Relaxed structures: Hf3CN2

In Hf3CN2, one C atom in 4 was replaced by B, Si or P. All runs used one cell of 24 atoms, in which the atoms and the lattice relaxed.

B substituting for C in Hf3CN2 (P-3m1), 1 in 4, relaxed in LDA (VASP):
{"group": "P-3m1", "cell": {"a": 6.401, "c": 7.809}, "sites": [["B", "1b", 0, 0, 0.5], ["C", "3f", 0, 0.5, 0.5], ["Hf", "1a", 0, 0, 0], ["Hf", "2d", "1/3", "2/3", 0.3361], ["Hf", "3e", 0, 0.5, 0], ["Hf", "6i", 0.168, 0.336, 0.6664], ["N", "2d", "1/3", "2/3", 0.8407], ["N", "6i", 0.1672, 0.3345, 0.1601]]}

Si substituting for C in Hf3CN2 (P-3m1), 1 in 4, relaxed in LDA (VASP):
{"group": "P-3m1", "cell": {"a": 6.47, "c": 7.884}, "sites": [["C", "3f", 0, 0.5, 0.5], ["Hf", "1a", 0, 0, 0], ["Hf", "2d", "1/3", "2/3", 0.3369], ["Hf", "3e", 0, 0.5, 0], ["Hf", "6i", 0.1758, 0.3516, 0.6761], ["N", "2d", "1/3", "2/3", 0.846], ["N", "6i", 0.1677, 0.3354, 0.1586], ["Si", "1b", 0, 0, 0.5]]}

P substituting for C in Hf3CN2 (P-3m1), 1 in 4, relaxed in LDA (VASP):
{"group": "P-3m1", "cell": {"a": 6.459, "c": 7.861}, "sites": [["C", "3f", 0, 0.5, 0.5], ["Hf", "1a", 0, 0, 0], ["Hf", "2d", "1/3", "2/3", 0.3354], ["Hf", "3e", 0, 0.5, 0], ["Hf", "6i", 0.1758, 0.3516, 0.6756], ["N", "2d", "1/3", "2/3", 0.8451], ["N", "6i", 0.1667, 0.3333, 0.1599], ["P", "1b", 0, 0, 0.5]]}
